Relaxed structures: SnPb2CGe2

Shear strain was applied to SnPb2CGe2 between [001] and [110]. The strain is the decrease of the right angle between them, in hundredths of a radian. Indices refer to the conventional cell of the ordered crystal (I-4m2). Only the atoms relaxed in the strained cells.

SnPb2CGe2 (I-4m2), relaxed in r2SCAN+rVV10 (our DFT code):
{"group": "I-4m2", "cell": {"a": 4.163, "c": 17.929}, "sites": [["C", "2d", 0, 0.5, 0.75], ["Ge", "4f", 0, 0.5, 0.0876], ["Pb", "4e", 0, 0, 0.1823], ["Sn", "2b", 0, 0, 0.5]]}

SnPb2CGe2 (I-4m2), relaxed in OFR2 (VASP):
{"group": "I-4m2", "cell": {"a": 4.155, "c": 17.927}, "sites": [["C", "2d", 0, 0.5, 0.75], ["Ge", "4f", 0, 0.5, 0.0876], ["Pb", "4e", 0, 0, 0.1823], ["Sn", "2b", 0, 0, 0.5]]}

SnPb2CGe2 (I-4m2), relaxed in WC (SIESTA):
{"group": "I-4m2", "cell": {"a": 4.198, "c": 18.168}, "sites": [["C", "2d", 0, 0.5, 0.75], ["Ge", "4f", 0, 0.5, 0.0875], ["Pb", "4e", 0, 0, 0.1826], ["Sn", "2b", 0, 0, 0.5]]}

SnPb2CGe2 (I-4m2), +1.8% shear strain between [001] and [110], relaxed in r2SCAN (our DFT code):
{"group": "C2", "cell": {"a": 5.915, "b": 5.915, "c": 9.433, "beta": 107.24}, "sites": [["C", "2b", 0, 0.2493, 0.5], ["Ge", "4c", 0.1604, 0.7526, 0.8251], ["Pb", "4c", 0.1844, 0.9992, 0.3644], ["Sn", "2a", 0, 0.497, 0]]}

SnPb2CGe2 (I-4m2), +1.8% shear strain between [001] and [110], relaxed in PBEsol (our DFT code):
{"group": "C2", "cell": {"a": 5.876, "b": 5.875, "c": 9.442, "beta": 107.09}, "sites": [["C", "2b", 0, 0.2495, 0.5], ["Ge", "4c", 0.1593, 0.7528, 0.8245], ["Pb", "4c", 0.1859, 0.9994, 0.3663], ["Sn", "2a", 0, 0.496, 0]]}

SnPb2CGe2 (I-4m2), +1.8% shear strain between [001] and [110], relaxed in r2SCAN+rVV10 (our DFT code):
{"group": "C2", "cell": {"a": 5.888, "b": 5.887, "c": 9.385, "beta": 107.25}, "sites": [["C", "2b", 0, 0.2493, 0.5], ["Ge", "4c", 0.16, 0.7528, 0.8248], ["Pb", "4c", 0.1848, 0.9992, 0.3647], ["Sn", "2a", 0, 0.4968, 0]]}

SnPb2CGe2 (I-4m2), +1.8% shear strain between [001] and [110], relaxed in OFR2 (VASP):
{"group": "C2", "cell": {"a": 5.876, "b": 5.875, "c": 9.383, "beta": 107.21}, "sites": [["C", "2b", 0, 0.2493, 0.5], ["Ge", "4c", 0.1604, 0.7528, 0.825], ["Pb", "4c", 0.1847, 0.999, 0.3646], ["Sn", "2a", 0, 0.4971, 0]]}

SnPb2CGe2 (I-4m2), +1.8% shear strain between [001] and [110], relaxed in HSE06 (our DFT code):
{"group": "C2", "cell": {"a": 5.895, "b": 5.895, "c": 9.407, "beta": 107.23}, "sites": [["C", "2b", 0, 0.2495, 0.5], ["Ge", "4c", 0.1601, 0.7526, 0.8243], ["Pb", "4c", 0.1847, 0.9992, 0.3651], ["Sn", "2a", 0, 0.4971, 0]]}

SnPb2CGe2 (I-4m2), +3.6% shear strain between [001] and [110], relaxed in r2SCAN (our DFT code):
{"group": "C2", "cell": {"a": 5.916, "b": 5.915, "c": 9.384, "beta": 106.3}, "sites": [["C", "2b", 0, 0.2487, 0.5], ["Ge", "4c", 0.1584, 0.7553, 0.8253], ["Pb", "4c", 0.1867, 0.9983, 0.3644], ["Sn", "2a", 0, 0.4942, 0]]}

SnPb2CGe2 (I-4m2), +3.6% shear strain between [001] and [110], relaxed in PBEsol (our DFT code):
{"group": "C2", "cell": {"a": 5.876, "b": 5.875, "c": 9.393, "beta": 106.15}, "sites": [["C", "2b", 0, 0.2489, 0.5], ["Ge", "4c", 0.1562, 0.7556, 0.8247], ["Pb", "4c", 0.1886, 0.9989, 0.3663], ["Sn", "2a", 0, 0.492, 0]]}

SnPb2CGe2 (I-4m2), +3.6% shear strain between [001] and [110], relaxed in r2SCAN+rVV10 (our DFT code):
{"group": "C2", "cell": {"a": 5.888, "b": 5.887, "c": 9.335, "beta": 106.31}, "sites": [["C", "2b", 0, 0.2486, 0.5], ["Ge", "4c", 0.1577, 0.7555, 0.8249], ["Pb", "4c", 0.1874, 0.9984, 0.3647], ["Sn", "2a", 0, 0.4936, 0]]}

SnPb2CGe2 (I-4m2), +3.6% shear strain between [001] and [110], relaxed in OFR2 (VASP):
{"group": "C2", "cell": {"a": 5.876, "b": 5.875, "c": 9.334, "beta": 106.27}, "sites": [["C", "2b", 0, 0.2483, 0.5], ["Ge", "4c", 0.158, 0.7558, 0.825], ["Pb", "4c", 0.1874, 0.998, 0.3646], ["Sn", "2a", 0, 0.494, 0]]}

SnPb2CGe2 (I-4m2), +3.6% shear strain between [001] and [110], relaxed in HSE06 (our DFT code):
{"group": "C2", "cell": {"a": 5.896, "b": 5.895, "c": 9.357, "beta": 106.29}, "sites": [["C", "2b", 0, 0.249, 0.5], ["Ge", "4c", 0.1579, 0.7551, 0.8244], ["Pb", "4c", 0.1868, 0.9985, 0.365], ["Sn", "2a", 0, 0.4939, 0]]}

SnPb2CGe2 (I-4m2), +5.4% shear strain between [001] and [110], relaxed in r2SCAN (our DFT code):
{"group": "C2", "cell": {"a": 5.917, "b": 5.915, "c": 9.334, "beta": 105.36}, "sites": [["C", "2b", 0, 0.248, 0.5], ["Ge", "4c", 0.1564, 0.7579, 0.8254], ["Pb", "4c", 0.189, 0.9975, 0.3644], ["Sn", "2a", 0, 0.4912, 0]]}

SnPb2CGe2 (I-4m2), +5.4% shear strain between [001] and [110], relaxed in PBEsol (our DFT code):
{"group": "C2", "cell": {"a": 5.878, "b": 5.875, "c": 9.344, "beta": 105.21}, "sites": [["C", "2b", 0, 0.2484, 0.5], ["Ge", "4c", 0.1534, 0.7584, 0.825], ["Pb", "4c", 0.1913, 0.9984, 0.3663], ["Sn", "2a", 0, 0.488, 0]]}

SnPb2CGe2 (I-4m2), +5.4% shear strain between [001] and [110], relaxed in r2SCAN+rVV10 (our DFT code):
{"group": "C2", "cell": {"a": 5.889, "b": 5.887, "c": 9.286, "beta": 105.37}, "sites": [["C", "2b", 0, 0.2478, 0.5], ["Ge", "4c", 0.1554, 0.7583, 0.8252], ["Pb", "4c", 0.1899, 0.9976, 0.3647], ["Sn", "2a", 0, 0.4904, 0]]}

SnPb2CGe2 (I-4m2), +5.4% shear strain between [001] and [110], relaxed in OFR2 (VASP):
{"group": "C2", "cell": {"a": 5.877, "b": 5.875, "c": 9.285, "beta": 105.33}, "sites": [["C", "2b", 0, 0.2479, 0.5], ["Ge", "4c", 0.1543, 0.7585, 0.8253], ["Pb", "4c", 0.1904, 0.9979, 0.3646], ["Sn", "2a", 0, 0.4893, 0]]}

SnPb2CGe2 (I-4m2), +5.4% shear strain between [001] and [110], relaxed in HSE06 (our DFT code):
{"group": "C2", "cell": {"a": 5.897, "b": 5.895, "c": 9.308, "beta": 105.35}, "sites": [["C", "2b", 0, 0.2483, 0.5], ["Ge", "4c", 0.1559, 0.7577, 0.8246], ["Pb", "4c", 0.189, 0.9977, 0.365], ["Sn", "2a", 0, 0.4909, 0]]}

SnPb2CGe2 (I-4m2), +5.4% shear strain between [001] and [110], relaxed in WC (SIESTA):
{"group": "C2", "cell": {"a": 5.938, "b": 5.936, "c": 9.406, "beta": 105.28}, "sites": [["C", "2b", 0, 0.2482, 0.5], ["Ge", "4c", 0.1533, 0.7584, 0.8255], ["Pb", "4c", 0.191, 0.9985, 0.3652], ["Sn", "2a", 0, 0.4879, 0]]}
